Relaxed structures: PdTe2

In PdTe2, one Pd atom in 9 was replaced by Zr, Hf or Re. All runs used one cell of 27 atoms, in which the atoms and the lattice relaxed.

PdTe2 (P-3m1), relaxed in PBEsol:
{"group": "P-3m1", "cell": {"a": 4.039, "c": 5.055}, "sites": [["Pd", "1a", 0, 0, 0], ["Te", "2d", "1/3", "2/3", 0.7315]]}

Zr substituting for Pd in PdTe2 (P-3m1), 1 in 9, relaxed in PBEsol:
27
Lattice="-0.214 7.0156 5.1235 -5.9693 3.6938 -5.1245 -5.9579 -3.4402 5.2782" pbc="T T T"
Te -9.835 1.461 -1.596
Te -4.242 4.69 -1.554
Te -6.009 1.213 -1.282
Te -8.137 4.899 -1.283
Te -1.721 1.107 -1.144
Te -6.085 8.665 -1.145
Pd -2.198 3.558 -0.089
Pd -4.201 7.027 -0.089
Pd -6.168 3.579 0.016
Zr -11.214 0.665 0.622
Te -8.173 2.422 1.427
Te -4.141 2.386 1.371
Te -6.188 5.931 1.371
Te -6.144 1.241 3.783
Te -8.18 4.768 3.783
Te -4.101 4.771 3.8
Pd -6.157 3.584 5.129
Pd -4.177 -0.009 5.186
Pd -2.119 3.617 5.199
Pd -8.278 7.096 5.186
Pd -4.109 7.065 5.198
Te -8.158 2.43 6.543
Te -4.154 2.402 6.5
Te -6.179 5.91 6.5
Te -1.906 6.039 6.542
Te -6.244 -0.682 6.835
Te -9.895 5.644 6.834

Hf substituting for Pd in PdTe2 (P-3m1), 1 in 9, relaxed in PBEsol:
27
Lattice="0.018 6.9451 5.2818 -6.0236 3.4569 -5.2818 -6.0083 -3.4689 5.2567" pbc="T T T"
Te -6.007 7.903 -1.771
Te -10.084 1.208 -1.472
Te -8.026 4.721 -1.394
Te -6.132 1.167 -1.29
Te -4.034 4.673 -1.32
Te -1.874 1.017 -1.233
Pd -1.999 3.442 0.015
Pd -6.057 3.513 0.031
Pd -4.079 7.043 0.015
Hf -5.737 9.915 0.015
Pd -8.172 0.01 0.059
Pd -4.065 0.032 0.059
Te -8.087 2.376 1.397
Te -4.017 2.353 1.406
Te -6.05 5.822 1.418
Te -6.055 1.176 3.881
Te -8.044 4.671 3.868
Te -4.041 4.712 3.889
Pd -4.022 0.057 5.227
Pd -1.949 3.602 5.227
Pd -6.041 3.522 5.255
Te -5.971 -1.348 6.52
Te -8.057 2.351 6.607
Te -3.972 2.414 6.576
Te -6.102 5.832 6.68
Te -2.031 5.858 6.758
Te -9.867 5.674 7.058

Hf substituting for Pd in PdTe2 (P-3m1), 1 in 9, relaxed in r2SCAN:
27
Lattice="0.0356 7.0159 5.5699 -6.0937 3.4771 -5.5699 -6.0444 -3.4898 5.5044" pbc="T T T"
Te -6.032 8.034 -1.783
Te -10.122 1.222 -1.498
Te -6.13 1.18 -1.361
Te -8.097 4.75 -1.415
Te -4.052 4.708 -1.356
Te -1.943 1.09 -1.28
Pd -8.191 0.009 0.03
Pd -4.096 0.026 0.03
Pd -6.099 3.528 -0.018
Pd -2.026 3.488 0.016
Pd -4.095 7.071 0.016
Hf -5.842 10.098 0.016
Te -8.138 2.372 1.36
Te -4.073 2.362 1.391
Te -6.109 5.855 1.359
Te -6.072 1.208 4.145
Te -8.079 4.717 4.176
Te -4.048 4.734 4.175
Pd -4.038 0.06 5.506
Pd -1.975 3.598 5.505
Pd -6.069 3.545 5.553
Te -6.035 -1.272 6.816
Te -8.115 2.363 6.892
Te -4.02 2.398 6.896
Te -6.128 5.887 6.951
Te -2.061 5.876 7.034
Te -10.004 5.741 7.318

Re substituting for Pd in PdTe2 (P-3m1), 1 in 9, relaxed in PBEsol:
{"group": "R-3m", "cell": {"a": 12.054, "c": 15.409}, "sites": [["Pd", "6c", 0, 0, 0.3329], ["Pd", "18f", 0, 0.3324, 0], ["Re", "3a", 0, 0, 0], ["Te", "18h", 0.1071, 0.2142, 0.9096], ["Te", "18h", 0.1086, 0.5543, 0.2457], ["Te", "18h", 0.1107, 0.5553, 0.9102]]}

Re substituting for Pd in PdTe2 (P-3m1), 1 in 9, relaxed in r2SCAN:
{"group": "R-3m", "cell": {"a": 12.149, "c": 15.885}, "sites": [["Pd", "6c", 0, 0, 0.3316], ["Pd", "18f", 0, 0.3323, 0], ["Re", "3a", 0, 0, 0], ["Te", "18h", 0.1067, 0.2135, 0.9114], ["Te", "18h", 0.109, 0.5545, 0.2483], ["Te", "18h", 0.1105, 0.5553, 0.9112]]}
